Relaxed structures: ZnS

Shear strain was applied to ZnS between [11-20] and [1-100]. The strain is the decrease of the right angle between them, in hundredths of a radian. Only the atoms relaxed in the strained cells.

ZnS (P63mc), +1.2% shear strain between [11-20] and [1-100], relaxed in PBE (VASP):
{"group": "P2_1", "cell": {"a": 3.827, "b": 6.307, "c": 3.847, "beta": 119.48}, "sites": [["S", "2a", 0.3333, 0.8748, 0.6692], ["Zn", "2a", 0.3334, 0.5002, 0.6668]]}

ZnS (P63mc), +2.4% shear strain between [11-20] and [1-100], relaxed in PBE (VASP):
{"group": "P2_1", "cell": {"a": 3.807, "b": 6.307, "c": 3.847, "beta": 118.97}, "sites": [["S", "2a", 0.3331, 0.8748, 0.6718], ["Zn", "2a", 0.3334, 0.5002, 0.6668]]}

ZnS (P63mc), +3.6% shear strain between [11-20] and [1-100], relaxed in PBE (VASP):
{"group": "P2_1", "cell": {"a": 3.787, "b": 6.307, "c": 3.847, "beta": 118.44}, "sites": [["S", "2a", 0.3329, 0.8747, 0.6743], ["Zn", "2a", 0.3335, 0.5003, 0.6668]]}
